Relaxed structures: Ca3RhCu

Biaxial strain was applied to Ca3RhCu in the (100) plane. Positive strain is tensile. Indices refer to the conventional cell of the ordered crystal (P21/m). The atoms and the rest of the lattice relaxed, so that the only stress is the imposed one.

Ca3RhCu (P21/m), -1.6% biaxial strain in the (100) plane, relaxed in r2SCAN (VASP):
{"group": "P2_1/m", "cell": {"a": 7.837, "b": 4.189, "c": 8.017, "beta": 112.3}, "sites": [["Ca", "2e", 0.0893, 0.75, 0.2168], ["Ca", "2e", 0.3189, 0.75, 0.9308], ["Ca", "2e", 0.375, 0.25, 0.5925], ["Cu", "2e", 0.0421, 0.75, 0.5662], ["Rh", "2e", 0.3501, 0.25, 0.1905]]}

Ca3RhCu (P21/m), -1.6% biaxial strain in the (100) plane, relaxed in PBEsol (Quantum ESPRESSO):
{"group": "P2_1/m", "cell": {"a": 7.697, "b": 4.151, "c": 7.888, "beta": 112.15}, "sites": [["Ca", "2e", 0.0853, 0.75, 0.2148], ["Ca", "2e", 0.3209, 0.75, 0.9321], ["Ca", "2e", 0.374, 0.25, 0.5913], ["Cu", "2e", 0.045, 0.75, 0.5692], ["Rh", "2e", 0.3481, 0.25, 0.1905]]}

Ca3RhCu (P21/m), -0.8% biaxial strain in the (100) plane, relaxed in r2SCAN (VASP):
{"group": "P2_1/m", "cell": {"a": 7.792, "b": 4.223, "c": 8.082, "beta": 112.81}, "sites": [["Ca", "2e", 0.0885, 0.75, 0.216], ["Ca", "2e", 0.3186, 0.75, 0.9307], ["Ca", "2e", 0.3756, 0.25, 0.5934], ["Cu", "2e", 0.0429, 0.75, 0.5643], ["Rh", "2e", 0.3483, 0.25, 0.1881]]}

Ca3RhCu (P21/m), -0.8% biaxial strain in the (100) plane, relaxed in PBEsol (Quantum ESPRESSO):
{"group": "P2_1/m", "cell": {"a": 7.652, "b": 4.184, "c": 7.952, "beta": 112.63}, "sites": [["Ca", "2e", 0.0848, 0.75, 0.2142], ["Ca", "2e", 0.3204, 0.75, 0.9319], ["Ca", "2e", 0.3749, 0.25, 0.5923], ["Cu", "2e", 0.0451, 0.75, 0.5672], ["Rh", "2e", 0.3465, 0.25, 0.1884]]}

Ca3RhCu (P21/m), +0.8% biaxial strain in the (100) plane, relaxed in r2SCAN (VASP):
{"group": "P2_1/m", "cell": {"a": 7.717, "b": 4.291, "c": 8.212, "beta": 113.79}, "sites": [["Ca", "2e", 0.0874, 0.75, 0.2139], ["Ca", "2e", 0.3178, 0.75, 0.9297], ["Ca", "2e", 0.3771, 0.25, 0.5954], ["Cu", "2e", 0.0431, 0.75, 0.5601], ["Rh", "2e", 0.345, 0.25, 0.1831]]}

Ca3RhCu (P21/m), +0.8% biaxial strain in the (100) plane, relaxed in PBEsol (Quantum ESPRESSO):
{"group": "P2_1/m", "cell": {"a": 7.574, "b": 4.252, "c": 8.081, "beta": 113.58}, "sites": [["Ca", "2e", 0.0839, 0.75, 0.2127], ["Ca", "2e", 0.3196, 0.75, 0.9313], ["Ca", "2e", 0.3766, 0.25, 0.5941], ["Cu", "2e", 0.046, 0.75, 0.5633], ["Rh", "2e", 0.3436, 0.25, 0.1839]]}

Ca3RhCu (P21/m), +1.6% biaxial strain in the (100) plane, relaxed in r2SCAN (VASP):
{"group": "P2_1/m", "cell": {"a": 7.685, "b": 4.325, "c": 8.278, "beta": 114.32}, "sites": [["Ca", "2e", 0.0868, 0.75, 0.2124], ["Ca", "2e", 0.3174, 0.75, 0.929], ["Ca", "2e", 0.3777, 0.25, 0.5963], ["Cu", "2e", 0.0437, 0.75, 0.5577], ["Rh", "2e", 0.3434, 0.25, 0.1804]]}

Ca3RhCu (P21/m), +1.6% biaxial strain in the (100) plane, relaxed in PBEsol (Quantum ESPRESSO):
{"group": "P2_1/m", "cell": {"a": 7.538, "b": 4.286, "c": 8.145, "beta": 114.08}, "sites": [["Ca", "2e", 0.0834, 0.75, 0.2115], ["Ca", "2e", 0.3191, 0.75, 0.9309], ["Ca", "2e", 0.3772, 0.25, 0.5949], ["Cu", "2e", 0.0467, 0.75, 0.5612], ["Rh", "2e", 0.3423, 0.25, 0.1816]]}

Ca3RhCu (P21/m), +1.6% biaxial strain in the (100) plane, other dimensions held, relaxed in r2SCAN (VASP):
{"group": "P2_1/m", "cell": {"a": 7.772, "b": 4.325, "c": 8.277, "beta": 113.63}, "sites": [["Ca", "2e", 0.0896, 0.75, 0.2152], ["Ca", "2e", 0.3178, 0.75, 0.9297], ["Ca", "2e", 0.3776, 0.25, 0.5964], ["Cu", "2e", 0.0419, 0.75, 0.5589], ["Rh", "2e", 0.3465, 0.25, 0.1831]]}

Ca3RhCu (P21/m), +1.6% biaxial strain in the (100) plane, other dimensions held, relaxed in PBEsol (Quantum ESPRESSO):
{"group": "P2_1/m", "cell": {"a": 7.631, "b": 4.286, "c": 8.145, "beta": 113.43}, "sites": [["Ca", "2e", 0.0861, 0.75, 0.2139], ["Ca", "2e", 0.3195, 0.75, 0.9312], ["Ca", "2e", 0.377, 0.25, 0.595], ["Cu", "2e", 0.0447, 0.75, 0.5621], ["Rh", "2e", 0.345, 0.25, 0.1839]]}
